Relaxed structures: AlFeP2S6

In a sheet of AlFeP2S6, every Fe atom was replaced by Cr, Mn, Co or Ga. Each began in the structure of AlFeP2S6, and the atoms and the in-plane lattice relaxed within its symmetry.

A sheet of AlCrP2S6, spin-polarized, unstable to distortion according to a learned potential, relaxed in PBEsol (VASP):
10
Lattice="5.874 0 0 -2.937 5.087 0 0 0 16.0198" pbc="T T F"
S 1.011 1.835 6.566
S -1.853 3.294 6.566
S 0.843 5.045 6.566
P 0 0 6.91
Al 2.937 1.696 8.01
Cr 0 3.391 8.01
P 0 0 9.11
S -1.011 1.835 9.454
S 1.853 3.294 9.454
S -0.843 5.045 9.454

A sheet of MnAlP2S6, spin-polarized, unstable to distortion according to a learned potential, relaxed in PBEsol (VASP):
10
Lattice="5.8999 0 0 -2.95 5.1095 0 0 0 16.0148" pbc="T T F"
S 3.877 0.062 6.477
S 1.065 1.721 6.477
S 3.908 3.327 6.477
P 0 0 6.91
Al 2.95 1.703 8.007
Mn 0 3.406 8.007
P 0 0 9.105
S 2.023 0.062 9.538
S 4.835 1.721 9.538
S 1.992 3.327 9.538

A sheet of AlCoP2S6, spin-polarized, relaxed in PBEsol (VASP):
10
Lattice="5.7842 0 0 -2.8921 5.0092 0 0 0 16.004" pbc="T T F"
S 0.992 1.749 6.494
S -1.873 3.276 6.494
S 0.882 4.994 6.494
P 0 0 6.915
Al 2.892 1.67 8.002
Co 0 3.339 8.002
P 0 0 9.089
S -0.992 1.749 9.51
S 1.873 3.276 9.51
S -0.882 4.994 9.51

A sheet of AlGaP2S6, relaxed in PBEsol (VASP):
10
Lattice="6.1401 0 0 -3.0701 5.3175 0 0 0 16.0071" pbc="T T F"
S 4.195 0.343 6.357
S 1.269 1.513 6.357
S 3.746 3.462 6.357
P 0 0 6.902
Al 3.07 1.773 8.004
Ga 0 3.545 8.004
P 0 0 9.105
S 1.945 0.343 9.65
S 4.871 1.513 9.65
S 2.394 3.462 9.65
